Relaxed structures: Hf3ZrO8

A uniaxial stress strained Hf3ZrO8 along [001]. Positive strain is tensile. The atoms and the rest of the lattice relaxed, so that the only stress is the imposed one.

Hf3ZrO8 (I-42m), -2% uniaxial strain along [001], relaxed in PBEsol (VASP):
{"group": "I-42m", "cell": {"a": 5.047, "c": 10.078}, "sites": [["Hf", "2b", 0, 0, 0.5], ["Hf", "4d", 0, 0.5, 0.25], ["O", "8i", 0.2485, 0.2485, 0.6047], ["O", "8i", 0.2493, 0.2493, 0.3537], ["Zr", "2a", 0, 0, 0]]}

Hf3ZrO8 (I-42m), -1% uniaxial strain along [001], relaxed in PBEsol (VASP):
{"group": "I-42m", "cell": {"a": 5.041, "c": 10.181}, "sites": [["Hf", "2b", 0, 0, 0.5], ["Hf", "4d", 0, 0.5, 0.25], ["O", "8i", 0.2484, 0.2484, 0.6032], ["O", "8i", 0.2495, 0.2495, 0.3522], ["Zr", "2a", 0, 0, 0]]}

Hf3ZrO8 (I-42m), +1% uniaxial strain along [001], relaxed in PBEsol (VASP):
{"group": "I-42m", "cell": {"a": 5.03, "c": 10.387}, "sites": [["Hf", "2b", 0, 0, 0.5], ["Hf", "4d", 0, 0.5, 0.25], ["O", "8i", 0.2482, 0.2482, 0.6003], ["O", "8i", 0.2499, 0.2499, 0.8492], ["Zr", "2a", 0, 0, 0]]}

Hf3ZrO8 (I-42m), +2% uniaxial strain along [001], relaxed in PBEsol (VASP):
{"group": "I-42m", "cell": {"a": 5.025, "c": 10.49}, "sites": [["Hf", "2b", 0, 0, 0.5], ["Hf", "4d", 0, 0.5, 0.25], ["O", "8i", 0.248, 0.248, 0.5989], ["O", "8i", 0.2496, 0.2496, 0.8478], ["Zr", "2a", 0, 0, 0]]}

Hf3ZrO8 (I-42m), +2% uniaxial strain along [001], other dimensions held, relaxed in PBEsol (VASP):
{"group": "I-42m", "cell": {"a": 5.036, "c": 10.49}, "sites": [["Hf", "2b", 0, 0, 0.5], ["Hf", "4d", 0, 0.5, 0.25], ["O", "8i", 0.248, 0.248, 0.5986], ["O", "8i", 0.2495, 0.2495, 0.8475], ["Zr", "2a", 0, 0, 0]]}
